HfNb3C3Si (R3m)

HfNb3C3Si was built from ZrTa3C3Si (R3m; itself made from TaC by substitution) by replacing Zr by Hf, then replacing Ta by Nb.

The geometry is from r2SCAN (our DFT code, 500 eV cutoff) under symmetry constraints. Values from the hybrid HSE06 (our DFT code), PBEsol (our DFT code) and the machine-learned potential MACE-MPA-0 follow a separate relaxation.

Computing times, on virtual CPUs of a shared AMD EPYC server
Method | k-points | One run
r2SCAN (our DFT code) | 14×14×14 | 3.4 min on 1 CPU
r2SCAN (VASP) | 14×14×14 | not given
PBEsol (our DFT code) | 14×14×14 | 2.3 min on 1 CPU
mBEEF (VASP) | 14×14×14 | not given
r2SCAN+SOC (our DFT code) | 14×14×14 | 2.7 min on 4 CPUs
HSE06 (our DFT code) | 11×11×11 | 50 s on 16 CPUs
MACE-MPA-0 | n/a | under 1 s on 1 CPU
One run is the wall time to compute the 8-atom cell from scratch, at fixed geometry with those k-points, plus any analysis of its bands, orbitals and charges, which differs between methods.

A machine-learned potential finds that this structure, once disturbed, distorts and gains at least 22 meV per atom. The formation energy's elemental references include diamond-cubic C. HSE06 tends to make a metal's bands too wide and its moments too large, so a GGA is often nearer to measurement. The density of states is a broadened average over interpolated bands, and can be 20% or more from the value at the Fermi level itself.

The crystal is trigonal (R3m). Its primitive cell in fractional coordinates:
a, b, c = 3.171, 3.171, 12.122 Å; α, β, γ = 90°, 97.51°, 120°
C 0.232 0.616 0.848
C 0.7533 0.8767 0.63
C 0.2667 0.1333 0.4
Si 0.7499 0.375 0.1249
Hf 0.0104 0.5052 0.5156
Nb 0.9625 0.9812 0.9437
Nb 0.4928 0.2464 0.7393
Nb 0.5324 0.7662 0.2985

At 0 K, MACE-MPA-0 finds it unstable, with imaginary vibration in a supercell of 32 atoms (down to 109i cm⁻¹).

Formation energy (eV/atom): r2SCAN gives −0.701, HSE06 gives −0.701, PBEsol gives −0.672, MACE-MPA-0 gives −0.646
Volume per atom (Å³): r2SCAN gives 13.04, HSE06 gives 12.87, PBEsol gives 12.77, MACE-MPA-0 gives 13.07
Bulk modulus (GPa): MACE-MPA-0 gives 233
Density of states at E_F (states/eV per atom): r2SCAN gives 0.45, HSE06 gives 0.36, PBEsol gives 0.46

It has no band gap in r2SCAN, and the states at the Fermi level are mainly Nb d. It has none in HSE06 either.